Relaxed structures: C10H16N2O2

Hydrostatic pressure was applied to C10H16N2O2. The atoms and the lattice relaxed at each pressure.

C10H16N2O2 (P-1), relaxed in r2SCAN+D3(BJ) (our DFT code):
{"group": "P-1", "cell": {"a": 5.534, "b": 6.748, "c": 7.065, "alpha": 79.55, "beta": 66.99, "gamma": 89.74}, "sites": [["C", "2i", 0.0729, 0.7122, 0.4281], ["C", "2i", 0.126, 0.8433, 0.9078], ["C", "2i", 0.1446, 0.182, 0.9714], ["C", "2i", 0.2092, 0.3698, 0.4337], ["C", "2i", 0.2695, 0.0224, 0.8797], ["H", "2i", 0.0752, 0.853, 0.323], ["H", "2i", 0.1513, 0.5502, 0.1937], ["H", "2i", 0.1726, 0.7441, 0.5272], ["H", "2i", 0.2227, 0.7175, 0.8412], ["H", "2i", 0.3091, 0.266, 0.3308], ["H", "2i", 0.3161, 0.3851, 0.5326], ["H", "2i", 0.4683, 0.3687, 0.8491], ["H", "2i", 0.4797, 0.0383, 0.7872], ["N", "2i", 0.2236, 0.5686, 0.3022], ["O", "2i", 0.2727, 0.3611, 0.9466]]}

C10H16N2O2 (P-1), relaxed in rVV10 (our DFT code):
{"group": "P-1", "cell": {"a": 5.676, "b": 6.742, "c": 6.979, "alpha": 99.41, "beta": 112.83, "gamma": 91.16}, "sites": [["C", "2i", 0.0305, 0.1572, 0.9019], ["C", "2i", 0.1141, 0.8184, 0.973], ["C", "2i", 0.1441, 0.9784, 0.8754], ["C", "2i", 0.3532, 0.3672, 0.5642], ["C", "2i", 0.4972, 0.2863, 0.4262], ["H", "2i", 0.0578, 0.2835, 0.8309], ["H", "2i", 0.1529, 0.3838, 0.4623], ["H", "2i", 0.2571, 0.9631, 0.779], ["H", "2i", 0.3103, 0.748, 0.4716], ["H", "2i", 0.3129, 0.6309, 0.8499], ["H", "2i", 0.3512, 0.2611, 0.6677], ["H", "2i", 0.3548, 0.4543, 0.1881], ["H", "2i", 0.3951, 0.146, 0.3176], ["N", "2i", 0.4702, 0.5665, 0.6995], ["O", "2i", 0.2152, 0.6382, 0.9493]]}

C10H16N2O2 (P-1), at 0.5 GPa, relaxed in vdW-DF-cx (SIESTA):
{"group": "P-1", "cell": {"a": 5.634, "b": 6.685, "c": 6.791, "alpha": 99.95, "beta": 113.65, "gamma": 90.88}, "sites": [["C", "2i", 0.0263, 0.1609, 0.8983], ["C", "2i", 0.1179, 0.8133, 0.9687], ["C", "2i", 0.1435, 0.9786, 0.8679], ["C", "2i", 0.3521, 0.3674, 0.5649], ["C", "2i", 0.4944, 0.2836, 0.4209], ["H", "2i", 0.0535, 0.2934, 0.8263], ["H", "2i", 0.1443, 0.3874, 0.4571], ["H", "2i", 0.2568, 0.9635, 0.7641], ["H", "2i", 0.3046, 0.7513, 0.4709], ["H", "2i", 0.3323, 0.6241, 0.8355], ["H", "2i", 0.3417, 0.4566, 0.1742], ["H", "2i", 0.3513, 0.2576, 0.6732], ["H", "2i", 0.3853, 0.1382, 0.3053], ["N", "2i", 0.4765, 0.5679, 0.7084], ["O", "2i", 0.2169, 0.6319, 0.9389]]}

C10H16N2O2 (P-1), at 1 GPa, relaxed in vdW-DF-cx (SIESTA):
{"group": "P-1", "cell": {"a": 5.47, "b": 6.65, "c": 6.808, "alpha": 78.55, "beta": 66.7, "gamma": 88.21}, "sites": [["C", "2i", 0.075, 0.7171, 0.4223], ["C", "2i", 0.1294, 0.8387, 0.899], ["C", "2i", 0.1506, 0.1864, 0.9705], ["C", "2i", 0.2143, 0.363, 0.4349], ["C", "2i", 0.2786, 0.0204, 0.8706], ["H", "2i", 0.0791, 0.8661, 0.3079], ["H", "2i", 0.1558, 0.5467, 0.1763], ["H", "2i", 0.1765, 0.7463, 0.5305], ["H", "2i", 0.2296, 0.7052, 0.8283], ["H", "2i", 0.3203, 0.2528, 0.3267], ["H", "2i", 0.3221, 0.3786, 0.5428], ["H", "2i", 0.4982, 0.0343, 0.7696], ["H", "2i", 0.4988, 0.6224, 0.1644], ["N", "2i", 0.2292, 0.5671, 0.2927], ["O", "2i", 0.2796, 0.3677, 0.9423]]}

C10H16N2O2 (P-1), at 1.5 GPa, relaxed in r2SCAN+D3(BJ) (our DFT code):
{"group": "P-1", "cell": {"a": 5.225, "b": 6.625, "c": 6.867, "alpha": 79.17, "beta": 69.93, "gamma": 88.31}, "sites": [["C", "2i", 0.0762, 0.7141, 0.4296], ["C", "2i", 0.131, 0.8416, 0.9043], ["C", "2i", 0.1455, 0.184, 0.9737], ["C", "2i", 0.2143, 0.3608, 0.4375], ["C", "2i", 0.2756, 0.0226, 0.8783], ["H", "2i", 0.0769, 0.8588, 0.3232], ["H", "2i", 0.1424, 0.5483, 0.1936], ["H", "2i", 0.1856, 0.741, 0.5331], ["H", "2i", 0.2317, 0.7135, 0.8365], ["H", "2i", 0.3134, 0.2532, 0.335], ["H", "2i", 0.3302, 0.3718, 0.5411], ["H", "2i", 0.4724, 0.3757, 0.8468], ["H", "2i", 0.4903, 0.0388, 0.7846], ["N", "2i", 0.225, 0.564, 0.3047], ["O", "2i", 0.273, 0.3655, 0.9501]]}

C10H16N2O2 (P-1), at 1.5 GPa, relaxed in rVV10 (our DFT code):
{"group": "P-1", "cell": {"a": 5.309, "b": 6.646, "c": 6.902, "alpha": 79.32, "beta": 68.92, "gamma": 87.47}, "sites": [["C", "2i", 0.0732, 0.7151, 0.4295], ["C", "2i", 0.1328, 0.841, 0.9014], ["C", "2i", 0.1433, 0.1829, 0.9748], ["C", "2i", 0.217, 0.359, 0.4379], ["C", "2i", 0.2756, 0.0209, 0.8765], ["H", "2i", 0.0752, 0.8595, 0.3218], ["H", "2i", 0.1518, 0.5459, 0.1906], ["H", "2i", 0.177, 0.7433, 0.5346], ["H", "2i", 0.2348, 0.7125, 0.831], ["H", "2i", 0.3201, 0.2505, 0.3343], ["H", "2i", 0.3285, 0.3703, 0.5428], ["H", "2i", 0.4687, 0.3752, 0.8472], ["H", "2i", 0.4903, 0.036, 0.7813], ["N", "2i", 0.2281, 0.563, 0.3042], ["O", "2i", 0.2682, 0.3652, 0.9522]]}

C10H16N2O2 (P-1), at 1.5 GPa, relaxed in vdW-DF-cx (SIESTA):
{"group": "P-1", "cell": {"a": 5.386, "b": 6.622, "c": 6.746, "alpha": 78.36, "beta": 67.41, "gamma": 87.75}, "sites": [["C", "2i", 0.0755, 0.7177, 0.4227], ["C", "2i", 0.1313, 0.8386, 0.8978], ["C", "2i", 0.1505, 0.1868, 0.9714], ["C", "2i", 0.2161, 0.3608, 0.4358], ["C", "2i", 0.2807, 0.0204, 0.8703], ["H", "2i", 0.0787, 0.8678, 0.3079], ["H", "2i", 0.1531, 0.5463, 0.1758], ["H", "2i", 0.1794, 0.7449, 0.5324], ["H", "2i", 0.2329, 0.7044, 0.827], ["H", "2i", 0.3225, 0.25, 0.3271], ["H", "2i", 0.326, 0.3754, 0.5452], ["H", "2i", 0.4966, 0.6203, 0.1658], ["H", "2i", 0.4983, 0.9655, 0.2311], ["N", "2i", 0.2292, 0.566, 0.293], ["O", "2i", 0.2788, 0.3687, 0.9432]]}
